Crystal record: Ba2Mg3Al (R-3m)

The starting structure is a calculated one from the Alexandria database (agm005846443).

Method
Our DFT code relaxed the cell in PBEsol, with our DFT code's soft PAW datasets, plane waves to 420 eV, Gaussian smearing of 0.1 eV. A copy was also relaxed with the hybrid HSE06 (our DFT code).

Computing times, on virtual CPUs of a shared AMD EPYC server
Method | k-points | One run
PBEsol (our DFT code) | 7×7×7 | 27 s on 1 CPU
r2SCAN (our DFT code) | 7×7×7 | 49 s on 1 CPU
mBEEF (VASP) | 7×7×7 | not given
HSEsol (our DFT code) | 6×6×6 | 40 s on 4 CPUs
HSE06 (our DFT code) | 6×6×6 | 41 s on 4 CPUs
One run is the wall time to compute the 6-atom cell from scratch, at fixed geometry with those k-points, plus any analysis of its bands, orbitals and charges, which differs between methods.

The plasma energy is the unscreened one, from the bands' slopes on the Fermi surface, which was sampled on a fine grid of its own, and not on the k-mesh. It is not the plasmon's energy, which is shifted by transitions between bands. Among metals that have been measured, Drude fits to optical data mostly come within 10% of such values for simple and noble metals. They are up to about 40% lower for transition metals and their compounds, and lower still for strongly correlated ones. The mean over directions is a root mean square. The resistivity is only the part that phonons cause in a perfect, ordered crystal, by the Boltzmann equation with harmonic phonons and no thermal expansion. In tests, half of 74 compounds measured 1.1 to 2 times r2SCAN's value, or 1.2 to 2.1 times PBEsol's, in part from their defects. A quarter measured more, carbides often several times as much, and a few about a third less than was computed. The mean over directions is the inverse of the mean conductivity, and is near a polycrystal's value. HSE06 tends to make a metal's bands too wide and its moments too large, so a GGA is often nearer to measurement.

Properties
Property | Method and value
Formation energy (eV/atom) | PBEsol gives −0.117, HSE06 gives −0.111
Volume per atom (Å³) | PBEsol gives 30.17, HSE06 gives 31.81
Resistivity from phonons at 300 K (mean over directions), in μΩ cm | PBEsol gives 59.3
Drude plasma energy (mean over directions), in eV | PBEsol gives 3.31

It has no band gap in PBEsol. It has none in HSEsol or HSE06 either.

Stability
At 0 K, PBEsol finds no imaginary vibration in a supercell of 48 atoms.

Structure
{"space_group": "R-3m (No. 166, hexagonal axes)", "abc_angstrom": [6.335, 6.335, 15.626], "angles": [90, 90, 120], "sites": [["Mg", "9d", 0, 0.5, 0.5], ["Al", "3a", 0, 0, 0], ["Ba", "6c", 0, 0, 0.3714]]}